Relaxed structures: GaS

Sheets with different numbers of (0001) layers were taken from layered GaS, stacked as in the bulk. Each sheet stands free in vacuum, and its atoms and in-plane lattice relaxed.

A sheet of GaS (R3m), 1 layer, relaxed in PBE+D3(BJ) (GPAW):
4
Lattice="3.6057 0 0 -1.8028 3.1226 0 0 0 17.654" pbc="T T F"
S 0 2.082 6.492
Ga 0 0 7.598
Ga 0 0 10.057
S 0 2.082 11.163

A sheet of GaS (R3m), 2 layers, relaxed in PBE+D3(BJ) (GPAW):
8
Lattice="3.6058 0 0 -1.8029 3.1227 0 0 0 25.3437" pbc="T T F"
S 0 2.082 6.475
Ga 0 0 7.581
Ga 0 0 10.039
S 0 2.082 11.14
S 1.803 1.041 14.204
Ga 0 2.082 15.306
Ga 0 2.082 17.764
S 1.803 1.041 18.869

A sheet of GaS (R3m), 4 layers, relaxed in PBE+D3(BJ) (GPAW):
16
Lattice="3.6073 0 0 -1.8037 3.124 0 0 0 40.7231" pbc="T T F"
S 0 2.083 6.515
Ga 0 0 7.619
Ga 0 0 10.077
S 0 2.083 11.176
S 1.804 1.041 14.204
Ga 0 2.083 15.303
Ga 0 2.083 17.757
S 1.804 1.041 18.855
S 0 0 21.867
Ga 1.804 1.041 22.966
Ga 1.804 1.041 25.42
S 0 0 26.518
S 0 2.083 29.548
Ga 0 0 30.648
Ga 0 0 33.105
S 0 2.083 34.209
